Computed properties of Ta2Nb2Au (C2/m)

Ta2Nb2Au was modelled from Ta4Au (I4/m) by replacing 50% of the Ta by Nb in an ordered pattern.

Structure relaxed by r2SCAN in a DFT program. Relaxed separately: the hybrid HSE06, PBEsol and the machine-learned potential MACE-MPA-0.

Computing times, on virtual CPUs of a shared AMD EPYC server
Method | k-points | One run
r2SCAN | 12×12×12 | 1.7 min on 2 CPUs
PBEsol | 12×12×12 | 2 min on 1 CPU
r2SCAN+SOC | 12×12×12 | 1.7 min on 6 CPUs
HSE06 | 10×10×10 | 59 s on 12 CPUs
HISS | 10×10×10 | 94 s on 12 CPUs
MACE-MPA-0 | n/a | under 1 s on 1 CPU
One run is the wall time to compute the 5-atom cell from scratch, at fixed geometry with those k-points, plus any analysis of its bands, orbitals and charges, which differs between methods.

HSE06 tends to make a metal's bands too wide and its moments too large, so a GGA is often nearer to measurement. The density of states is a broadened average over interpolated bands, and can be 20% or more from the value at the Fermi level itself.

The crystal is monoclinic (C2/m). Its primitive cell in POSCAR format:
Ta2Nb2Au
1.0
1.739 0.0349 -5.0593
1.739 -0.0349 5.0593
-1.739 -5.0829 0.0348
Ta Nb Au
2 2 1
Direct
0.191 0.3964 0.5874
0.809 0.6036 0.4126
0.6038 0.1945 0.7983
0.3962 0.8055 0.2017
0 0 0

Property | r2SCAN | HSE06 | PBEsol | MACE-MPA-0
Formation energy (eV/atom) | −0.038 | −0.045 | −0.037 | −0.017
Volume per atom (Å³) | 17.89 | 17.85 | 17.49 | 18.04
Bulk modulus (GPa) | n/a | n/a | 199 | 177
Density of states within 0.4 eV of E_F (states/eV per atom) | 0.87 | 0.69 | 0.92 | n/a
Shear modulus (GPa) | n/a | n/a | 63 | 53
Debye temperature from elasticity (K) | n/a | n/a | 273 | 250

It has no band gap in r2SCAN, and the states at the Fermi level are mainly Nb d and Ta d. It has none in HSE06 or HISS either.

At 0 K, r2SCAN finds no imaginary vibration at the zone centre.